Computed properties of Zr3TiCo2Ge2 (Pm)

Zr3TiCo2Ge2 was built from Zr2CoGe (Pmc21) by replacing 25% of the Zr by Ti in an ordered pattern.

Method
r2SCAN: meta-GGA DFT (VASP), gave the structure
PBEsol: plane-wave DFT (VASP), relaxed for itself
PET-OMat-S: machine-learned potential, relaxed for itself

Computing times, on virtual CPUs of a shared Intel Xeon server
Method | k-points | One run
r2SCAN (VASP) | 11×8×6 | not given
r2SCAN (GPAW) | 11×8×6 | 8.8 min on 8 CPUs
PBEsol (VASP) | 11×8×6 | not given
PET-OMat-S | n/a | under 1 s on 1 CPU
One run is the wall time to compute the 8-atom cell from scratch, at fixed geometry with those k-points, plus any analysis of its bands, orbitals and charges, which differs between methods.

A machine-learned potential finds that this structure, once disturbed, distorts and gains at least 8 meV per atom. The properties listed below are for a state with no moment on Co. The density of states is a broadened average over interpolated bands, and can be 20% or more from the value at the Fermi level itself.

Properties
Method | Formation energy (eV/atom) | Volume per atom (Å³) | Bulk modulus (GPa) | Density of states within 0.4 eV of E_F (states/eV per atom)
r2SCAN | −0.561 | 16.97 | n/a | 0.77
PBEsol | −0.620 | 16.53 | n/a | 0.87
PET-OMat-S | −0.576 | 17.14 | 134 | n/a

It has no band gap in r2SCAN, and the states at the Fermi level are mainly Co d and Zr d.

Stability
At 0 K, PET-OMat-S finds it unstable, with imaginary vibration in a supercell of 64 atoms (down to 61i cm⁻¹).

Structure
The crystal is monoclinic (Pm). Its primitive cell in JSON:
{"lattice_angstrom": [[3.7857, 0.0, 0.0], [0.0, 5.3128, 0.0069], [0.0, 0.0088, 6.7483]], "species": ["Co", "Co", "Ge", "Ge", "Ti", "Zr", "Zr", "Zr"], "fractional": [[0.0, 0.398, 0.6348], [0.0, 0.5914, 0.109], [0.5, 0.1134, 0.7218], [0.5, 0.8902, 0.1992], [0.0, 0.1445, 0.0012], [0.0, 0.8667, 0.497], [0.5, 0.3883, 0.3492], [0.5, 0.6075, 0.8496]]}